Relaxed structures: HfTi3Zn8

One point defect at a time was put into HfTi3Zn8: Ti vacancy (next to 4 Ti and 12 Zn); Zn-on-Ti antisite (next to 4 Ti and 12 Zn); Hf-on-Zn antisite (site 1 of 4). The perfect cell has 36 atoms. Its lattice was held, and the atoms relaxed.

HfTi3Zn8 (P3m1), spin-polarized, relaxed in PBEsol:
{"group": "P3m1", "cell": {"a": 5.035, "c": 8.078}, "sites": [["Hf", "1a", 0, 0, 0.0004], ["Ti", "1a", 0, 0, 0.3706], ["Ti", "1c", "2/3", "1/3", 0.5002], ["Ti", "1c", "2/3", "1/3", 0.8615], ["Zn", "1b", "1/3", "2/3", 0.4343], ["Zn", "1b", "1/3", "2/3", 0.933], ["Zn", "3d", 0.1618, 0.3236, 0.6814], ["Zn", "3d", 0.5052, 0.0105, 0.186]]}

A neutral Ti vacancy (next to 4 Ti and 12 Zn) in HfTi3Zn8 (P3m1), 36-atom cell, spin-polarized, relaxed in PBEsol:
{"group": "P31m", "cell": {"a": 8.721, "c": 8.078}, "sites": [["Hf", "3c", 0, 0.33, 0.0004], ["Ti", "1a", 0, 0, 0.1465], ["Ti", "2b", "1/3", "2/3", 0.134], ["Ti", "2b", "1/3", "2/3", 0.5], ["Ti", "3c", 0, 0.3285, 0.6274], ["Zn", "3c", 0, 0.4935, 0.3195], ["Zn", "3c", 0, 0.6629, 0.0682], ["Zn", "3c", 0, 0.663, 0.5658], ["Zn", "3c", 0, 0.8381, 0.8168], ["Zn", "6d", 0.1639, 0.3354, 0.3178], ["Zn", "6d", 0.1714, 0.6662, 0.8129]]}

A neutral Ti vacancy (next to 4 Ti and 12 Zn) in HfTi3Zn8 (P3m1), 36-atom cell, spin-polarized, relaxed in r2SCAN (doubtful):
{"group": "P31m", "cell": {"a": 8.767, "c": 8.173}, "sites": [["Hf", "3c", 0, 0.3311, 0.0013], ["Ti", "1a", 0, 0, 0.1446], ["Ti", "2b", "1/3", "2/3", 0.1327], ["Ti", "2b", "1/3", "2/3", 0.5012], ["Ti", "3c", 0, 0.3302, 0.6288], ["Zn", "3c", 0, 0.4937, 0.3189], ["Zn", "3c", 0, 0.6628, 0.5652], ["Zn", "3c", 0, 0.6638, 0.0679], ["Zn", "3c", 0, 0.8378, 0.815], ["Zn", "6d", 0.164, 0.3349, 0.3183], ["Zn", "6d", 0.1713, 0.6671, 0.8133]]}

A neutral Zn-on-Ti antisite (next to 4 Ti and 12 Zn) in HfTi3Zn8 (P3m1), 36-atom cell, spin-polarized, relaxed in PBEsol:
{"group": "P31m", "cell": {"a": 8.721, "c": 8.078}, "sites": [["Hf", "3c", 0, 0.3325, 0.9994], ["Ti", "1a", 0, 0, 0.1334], ["Ti", "2b", "1/3", "2/3", 0.1354], ["Ti", "2b", "1/3", "2/3", 0.5006], ["Ti", "3c", 0, 0.3305, 0.6293], ["Zn", "1a", 0, 0, 0.5016], ["Zn", "3c", 0, 0.4952, 0.3201], ["Zn", "3c", 0, 0.6631, 0.5667], ["Zn", "3c", 0, 0.6641, 0.0687], ["Zn", "3c", 0, 0.838, 0.816], ["Zn", "6d", 0.1628, 0.336, 0.317], ["Zn", "6d", 0.1722, 0.6676, 0.8139]]}

A neutral Zn-on-Ti antisite (next to 4 Ti and 12 Zn) in HfTi3Zn8 (P3m1), 36-atom cell, spin-polarized, relaxed in r2SCAN (doubtful):
{"group": "P31m", "cell": {"a": 8.767, "c": 8.173}, "sites": [["Hf", "3c", 0, 0.3336, 0.0008], ["Ti", "1a", 0, 0, 0.1316], ["Ti", "2b", "1/3", "2/3", 0.1327], ["Ti", "2b", "1/3", "2/3", 0.5022], ["Ti", "3c", 0, 0.3339, 0.6306], ["Zn", "1a", 0, 0, 0.5014], ["Zn", "3c", 0, 0.4956, 0.3199], ["Zn", "3c", 0, 0.664, 0.5661], ["Zn", "3c", 0, 0.6655, 0.0687], ["Zn", "3c", 0, 0.8379, 0.8139], ["Zn", "6d", 0.1628, 0.3354, 0.3176], ["Zn", "6d", 0.1722, 0.6687, 0.8141]]}

A neutral Hf-on-Zn antisite (site 1 of 4) in HfTi3Zn8 (P3m1), 36-atom cell, spin-polarized, relaxed in PBEsol:
{"group": "P31m", "cell": {"a": 8.721, "c": 8.078}, "sites": [["Hf", "1a", 0, 0, 0.5724], ["Hf", "3c", 0, 0.6658, 0.9974], ["Ti", "3c", 0, 0.3326, 0.1408], ["Ti", "3c", 0, 0.3352, 0.5007], ["Ti", "3c", 0, 0.6638, 0.6262], ["Zn", "1a", 0, 0, 0.0695], ["Zn", "2b", "1/3", "2/3", 0.066], ["Zn", "2b", "1/3", "2/3", 0.5639], ["Zn", "3c", 0, 0.1794, 0.8306], ["Zn", "3c", 0, 0.8233, 0.3097], ["Zn", "6d", 0.1616, 0.6637, 0.3168], ["Zn", "6d", 0.1619, 0.4981, 0.8124]]}

A neutral Hf-on-Zn antisite (site 1 of 4) in HfTi3Zn8 (P3m1), 36-atom cell, spin-polarized, relaxed in r2SCAN (doubtful):
{"group": "P31m", "cell": {"a": 8.767, "c": 8.173}, "sites": [["Hf", "1a", 0, 0, 0.5717], ["Hf", "3c", 0, 0.6656, 0.9992], ["Ti", "3c", 0, 0.3338, 0.1379], ["Ti", "3c", 0, 0.3357, 0.5011], ["Ti", "3c", 0, 0.6638, 0.6272], ["Zn", "1a", 0, 0, 0.069], ["Zn", "2b", "1/3", "2/3", 0.0659], ["Zn", "2b", "1/3", "2/3", 0.5638], ["Zn", "3c", 0, 0.1788, 0.829], ["Zn", "3c", 0, 0.8238, 0.3106], ["Zn", "6d", 0.1623, 0.6645, 0.3167], ["Zn", "6d", 0.1626, 0.4983, 0.813]]}
